Relaxed structures: AuIn2

In AuIn2, every Au atom was replaced by Cu, Pd or Ag. Each began in the structure of AuIn2, and the atoms and the lattice relaxed within its symmetry.

AuIn2 (P4/nmm), relaxed in r2SCAN:
{"group": "P4/nmm", "origin": 2, "cell": {"a": 3.537, "c": 11.061}, "sites": [["Au", "2c", 0.25, 0.25, 0.4291], ["In", "2c", 0.25, 0.25, 0.0997], ["In", "2c", 0.25, 0.25, 0.7039]]}

AuIn2 (P4/nmm), relaxed in PBEsol:
{"group": "P4/nmm", "origin": 2, "cell": {"a": 3.496, "c": 10.967}, "sites": [["Au", "2c", 0.25, 0.25, 0.4307], ["In", "2c", 0.25, 0.25, 0.0992], ["In", "2c", 0.25, 0.25, 0.7059]]}

CuIn2 (P4/nmm), unstable to distortion according to a learned potential, relaxed in r2SCAN:
{"group": "P4/nmm", "origin": 2, "cell": {"a": 3.198, "c": 12.028}, "sites": [["Cu", "2c", 0.25, 0.25, 0.4526], ["In", "2c", 0.25, 0.25, 0.1116], ["In", "2c", 0.25, 0.25, 0.6843]]}

CuIn2 (P4/nmm), unstable to distortion according to a learned potential, relaxed in PBEsol:
{"group": "P4/nmm", "origin": 2, "cell": {"a": 3.181, "c": 11.875}, "sites": [["Cu", "2c", 0.25, 0.25, 0.4523], ["In", "2c", 0.25, 0.25, 0.1093], ["In", "2c", 0.25, 0.25, 0.6858]]}

PdIn2 (P4/nmm), unstable to distortion according to a learned potential, relaxed in PBEsol:
{"group": "P4/nmm", "origin": 2, "cell": {"a": 3.704, "c": 8.942}, "sites": [["In", "2c", 0.25, 0.25, 0.0874], ["In", "2c", 0.25, 0.25, 0.6936], ["Pd", "2c", 0.25, 0.25, 0.3938]]}

AgIn2 (P4/nmm), relaxed in r2SCAN:
{"group": "P4/nmm", "origin": 2, "cell": {"a": 3.323, "c": 12.384}, "sites": [["Ag", "2c", 0.25, 0.25, 0.4339], ["In", "2c", 0.25, 0.25, 0.1013], ["In", "2c", 0.25, 0.25, 0.7115]]}

AgIn2 (P4/nmm), relaxed in PBEsol:
{"group": "P4/nmm", "origin": 2, "cell": {"a": 3.3, "c": 12.179}, "sites": [["Ag", "2c", 0.25, 0.25, 0.4339], ["In", "2c", 0.25, 0.25, 0.1007], ["In", "2c", 0.25, 0.25, 0.7107]]}

CuIn2 (P4/nmm), held on the lattice of AuIn2, relaxed in r2SCAN:
{"group": "P4/nmm", "origin": 2, "cell": {"a": 3.533, "c": 11.088}, "sites": [["Cu", "2c", 0.25, 0.25, 0.4498], ["In", "2c", 0.25, 0.25, 0.1113], ["In", "2c", 0.25, 0.25, 0.6875]]}

CuIn2 (P4/nmm), held on the lattice of AuIn2, relaxed in PBEsol:
{"group": "P4/nmm", "origin": 2, "cell": {"a": 3.496, "c": 10.967}, "sites": [["Cu", "2c", 0.25, 0.25, 0.4492], ["In", "2c", 0.25, 0.25, 0.109], ["In", "2c", 0.25, 0.25, 0.6891]]}
